Relaxed structures: HfRu

One point defect at a time was put into strained HfRu: Ru vacancy; Hf vacancy; H interstitial. The perfect cell has 32 atoms. Its lattice was held, and the atoms relaxed.

HfRu (Cmmm), under -2% of biaxial strain in the (110) plane, relaxed in PBEsol:
{"group": "Cmmm", "cell": {"a": 4.448, "b": 4.617, "c": 3.145}, "sites": [["Hf", "2a", 0, 0, 0], ["Ru", "2c", 0, 0.5, 0.5]]}

A neutral Ru vacancy in HfRu (Cmmm), under -2% of biaxial strain in the (110) plane, 32-atom cell, relaxed in PBEsol:
{"group": "Immm", "cell": {"a": 8.897, "b": 9.233, "c": 12.582}, "sites": [["Hf", "8l", 0, 0.249, 0.3747], ["Hf", "8l", 0, 0.2538, 0.1228], ["Hf", "8m", 0.2442, 0.5, 0.1222], ["Hf", "8m", 0.2497, 0, 0.1254], ["Ru", "2a", 0, 0, 0], ["Ru", "2b", 0, 0.5, 0.5], ["Ru", "2c", 0, 0, 0.5], ["Ru", "4i", 0, 0, 0.2508], ["Ru", "4j", 0, 0.5, 0.2503], ["Ru", "8k", 0.25, 0.25, 0.25], ["Ru", "8n", 0.2492, 0.2509, 0.5]]}

A neutral Hf vacancy in HfRu (Cmmm), under -2% of biaxial strain in the (110) plane, 32-atom cell, relaxed in PBEsol:
{"group": "Immm", "cell": {"a": 8.897, "b": 9.233, "c": 12.582}, "sites": [["Hf", "2b", 0, 0.5, 0.5], ["Hf", "2c", 0, 0, 0.5], ["Hf", "2d", 0, 0.5, 0], ["Hf", "4i", 0, 0, 0.2401], ["Hf", "4j", 0, 0.5, 0.2504], ["Hf", "8k", 0.25, 0.25, 0.25], ["Hf", "8n", 0.2428, 0.2425, 0], ["Ru", "8l", 0, 0.2479, 0.3759], ["Ru", "8l", 0, 0.2544, 0.1267], ["Ru", "8m", 0.2467, 0.5, 0.3744], ["Ru", "8m", 0.2481, 0, 0.3752]]}

A neutral H interstitial in HfRu (Cmmm), under -2% of biaxial strain in the (110) plane, 32-atom cell, relaxed in PBEsol:
{"group": "C2/m", "cell": {"a": 12.822, "b": 12.582, "c": 8.897, "beta": 133.94}, "sites": [["H", "2c", 0, 0, 0.5], ["Hf", "8j", 0.1232, 0.3746, 0.2491], ["Hf", "8j", 0.1248, 0.3751, 0.7495], ["Hf", "8j", 0.1258, 0.1254, 0.2491], ["Hf", "8j", 0.1265, 0.1261, 0.7524], ["Ru", "4i", 0.124, 0.5, 0.5001], ["Ru", "4i", 0.1242, 0, 0.9984], ["Ru", "4i", 0.1251, 0.5, 0.0005], ["Ru", "4i", 0.135, 0, 0.5022], ["Ru", "8j", 0.1252, 0.2494, 0.5], ["Ru", "8j", 0.1253, 0.25, 0.0001]]}
